Relaxed structures: Mg7Zn

A uniaxial stress strained Mg7Zn along [1-100]. Positive strain is tensile. The atoms and the rest of the lattice relaxed, so that the only stress is the imposed one.

Mg7Zn (P-6m2), relaxed in PBEsol (VASP):
{"group": "P-6m2", "cell": {"a": 6.226, "c": 5.025}, "sites": [["Mg", "1c", "1/3", "2/3", 0], ["Mg", "3j", 0.3259, 0.163, 0], ["Mg", "3k", 0.0008, 0.5004, 0.5], ["Zn", "1b", 0, 0, 0.5]]}

Mg7Zn (P-6m2), relaxed in BEEF-vdW (VASP):
{"group": "P-6m2", "cell": {"a": 6.282, "c": 5.087}, "sites": [["Mg", "1c", "1/3", "2/3", 0], ["Mg", "3j", 0.3276, 0.1638, 0], ["Mg", "3k", 0.0006, 0.5003, 0.5], ["Zn", "1b", 0, 0, 0.5]]}

Mg7Zn (P-6m2), relaxed in HSE06 (our DFT code):
{"group": "P-6m2", "cell": {"a": 6.316, "c": 5.002}, "sites": [["Mg", "1c", "1/3", "2/3", 0], ["Mg", "3j", 0.3261, 0.1631, 0], ["Mg", "3k", 0.0006, 0.5003, 0.5], ["Zn", "1b", 0, 0, 0.5]]}

Mg7Zn (P-6m2), -1% uniaxial strain along [1-100], relaxed in PBEsol (VASP):
{"group": "Amm2", "cell": {"a": 5.038, "b": 6.238, "c": 10.676}, "sites": [["Mg", "2a", 0, 0, 0.333], ["Mg", "2a", 0, 0, 0.8357], ["Mg", "2b", 0.5, 0, 0.5006], ["Mg", "4d", 0, 0.2442, 0.0809], ["Mg", "4e", 0.5, 0.2492, 0.251], ["Zn", "2b", 0.5, 0, 0.0002]]}

Mg7Zn (P-6m2), -1% uniaxial strain along [1-100], relaxed in BEEF-vdW (VASP):
{"group": "Amm2", "cell": {"a": 5.106, "b": 6.288, "c": 10.773}, "sites": [["Mg", "2a", 0, 0, 0.3331], ["Mg", "2a", 0, 0, 0.8351], ["Mg", "2b", 0.5, 0, 0.5005], ["Mg", "4d", 0, 0.2457, 0.0815], ["Mg", "4e", 0.5, 0.2493, 0.2507], ["Zn", "2b", 0.5, 0, 0.0001]]}

Mg7Zn (P-6m2), -1% uniaxial strain along [1-100], relaxed in HSE06 (our DFT code):
{"group": "Amm2", "cell": {"a": 5.022, "b": 6.33, "c": 10.825}, "sites": [["Mg", "2a", 0, 0, 0.3331], ["Mg", "2a", 0, 0, 0.8357], ["Mg", "2b", 0.5, 0, 0.5006], ["Mg", "4d", 0, 0.2443, 0.081], ["Mg", "4e", 0.5, 0.2492, 0.2509], ["Zn", "2b", 0.5, 0, 0.0002]]}

Mg7Zn (P-6m2), -0.5% uniaxial strain along [1-100], relaxed in PBEsol (VASP):
{"group": "Amm2", "cell": {"a": 5.031, "b": 6.233, "c": 10.73}, "sites": [["Mg", "2a", 0, 0, 0.3332], ["Mg", "2a", 0, 0, 0.8363], ["Mg", "2b", 0.5, 0, 0.5001], ["Mg", "4d", 0, 0.2443, 0.0812], ["Mg", "4e", 0.5, 0.2493, 0.2506], ["Zn", "2b", 0.5, 0, 0.0001]]}

Mg7Zn (P-6m2), -0.5% uniaxial strain along [1-100], relaxed in BEEF-vdW (VASP):
{"group": "Amm2", "cell": {"a": 5.096, "b": 6.285, "c": 10.827}, "sites": [["Mg", "2a", 0, 0, 0.3332], ["Mg", "2a", 0, 0, 0.8356], ["Mg", "2b", 0.5, 0, 0.5001], ["Mg", "4d", 0, 0.2457, 0.0817], ["Mg", "4e", 0.5, 0.2494, 0.2505], ["Zn", "2b", 0.5, 0, 0.0001]]}

Mg7Zn (P-6m2), -0.5% uniaxial strain along [1-100], relaxed in HSE06 (our DFT code):
{"group": "Amm2", "cell": {"a": 5.014, "b": 6.321, "c": 10.88}, "sites": [["Mg", "2a", 0, 0, 0.3332], ["Mg", "2a", 0, 0, 0.8364], ["Mg", "2b", 0.5, 0, 0.5001], ["Mg", "4d", 0, 0.2445, 0.0813], ["Mg", "4e", 0.5, 0.2494, 0.2505], ["Zn", "2b", 0.5, 0, 0.0001]]}

Mg7Zn (P-6m2), +0.5% uniaxial strain along [1-100], relaxed in PBEsol (VASP):
{"group": "Amm2", "cell": {"a": 5.02, "b": 6.219, "c": 10.838}, "sites": [["Mg", "2a", 0, 0, 0.1624], ["Mg", "2a", 0, 0, 0.6665], ["Mg", "2b", 0.5, 0, 0.5009], ["Mg", "4d", 0, 0.2446, 0.9183], ["Mg", "4e", 0.5, 0.2495, 0.7502], ["Zn", "2b", 0.5, 0, 0]]}

Mg7Zn (P-6m2), +0.5% uniaxial strain along [1-100], relaxed in BEEF-vdW (VASP):
{"group": "Amm2", "cell": {"a": 5.08, "b": 6.276, "c": 10.936}, "sites": [["Mg", "2a", 0, 0, 0.1632], ["Mg", "2a", 0, 0, 0.6665], ["Mg", "2b", 0.5, 0, 0.5008], ["Mg", "4d", 0, 0.2458, 0.9179], ["Mg", "4e", 0.5, 0.2496, 0.7502], ["Zn", "2b", 0.5, 0, 0]]}

Mg7Zn (P-6m2), +0.5% uniaxial strain along [1-100], relaxed in HSE06 (our DFT code):
{"group": "Amm2", "cell": {"a": 4.994, "b": 6.311, "c": 10.989}, "sites": [["Mg", "2a", 0, 0, 0.1626], ["Mg", "2a", 0, 0, 0.6666], ["Mg", "2b", 0.5, 0, 0.5006], ["Mg", "4d", 0, 0.2447, 0.9183], ["Mg", "4e", 0.5, 0.2497, 0.7501], ["Zn", "2b", 0.5, 0, 0]]}

Mg7Zn (P-6m2), +1% uniaxial strain along [1-100], relaxed in PBEsol (VASP):
{"group": "Amm2", "cell": {"a": 5.016, "b": 6.211, "c": 10.892}, "sites": [["Mg", "2a", 0, 0, 0.1618], ["Mg", "2a", 0, 0, 0.6664], ["Mg", "2b", 0.5, 0, 0.5013], ["Mg", "4d", 0, 0.2448, 0.9181], ["Mg", "4e", 0.5, 0.2497, 0.7505], ["Zn", "2b", 0.5, 0, 0.0001]]}

Mg7Zn (P-6m2), +1% uniaxial strain along [1-100], relaxed in BEEF-vdW (VASP):
{"group": "Amm2", "cell": {"a": 5.074, "b": 6.27, "c": 10.99}, "sites": [["Mg", "2a", 0, 0, 0.1627], ["Mg", "2a", 0, 0, 0.6664], ["Mg", "2b", 0.5, 0, 0.5012], ["Mg", "4d", 0, 0.2459, 0.9177], ["Mg", "4e", 0.5, 0.2498, 0.7505], ["Zn", "2b", 0.5, 0, 0]]}

Mg7Zn (P-6m2), +1% uniaxial strain along [1-100], relaxed in HSE06 (our DFT code):
{"group": "Amm2", "cell": {"a": 4.987, "b": 6.306, "c": 11.044}, "sites": [["Mg", "2a", 0, 0, 0.1621], ["Mg", "2a", 0, 0, 0.6666], ["Mg", "2b", 0.5, 0, 0.501], ["Mg", "4d", 0, 0.2448, 0.9181], ["Mg", "4e", 0.5, 0.2498, 0.7504], ["Zn", "2b", 0.5, 0, 0]]}

Mg7Zn (P-6m2), +1% uniaxial strain along [1-100], other dimensions held, relaxed in PBEsol (VASP):
{"group": "Amm2", "cell": {"a": 5.025, "b": 6.226, "c": 10.892}, "sites": [["Mg", "2a", 0, 0, 0.162], ["Mg", "2a", 0, 0, 0.6665], ["Mg", "2b", 0.5, 0, 0.5011], ["Mg", "4d", 0, 0.2447, 0.9182], ["Mg", "4e", 0.5, 0.2496, 0.7504], ["Zn", "2b", 0.5, 0, 0.0001]]}

Mg7Zn (P-6m2), +1% uniaxial strain along [1-100], other dimensions held, relaxed in BEEF-vdW (VASP):
{"group": "Amm2", "cell": {"a": 5.086, "b": 6.282, "c": 10.99}, "sites": [["Mg", "2a", 0, 0, 0.1629], ["Mg", "2a", 0, 0, 0.6664], ["Mg", "2b", 0.5, 0, 0.5011], ["Mg", "4d", 0, 0.2459, 0.9177], ["Mg", "4e", 0.5, 0.2497, 0.7504], ["Zn", "2b", 0.5, 0, 0]]}

Mg7Zn (P-6m2), +1% uniaxial strain along [1-100], other dimensions held, relaxed in HSE06 (our DFT code):
{"group": "Amm2", "cell": {"a": 5.009, "b": 6.313, "c": 11.044}, "sites": [["Mg", "2a", 0, 0, 0.1622], ["Mg", "2a", 0, 0, 0.6666], ["Mg", "2b", 0.5, 0, 0.5009], ["Mg", "4d", 0, 0.2448, 0.9181], ["Mg", "4e", 0.5, 0.2497, 0.7503], ["Zn", "2b", 0.5, 0, 0]]}
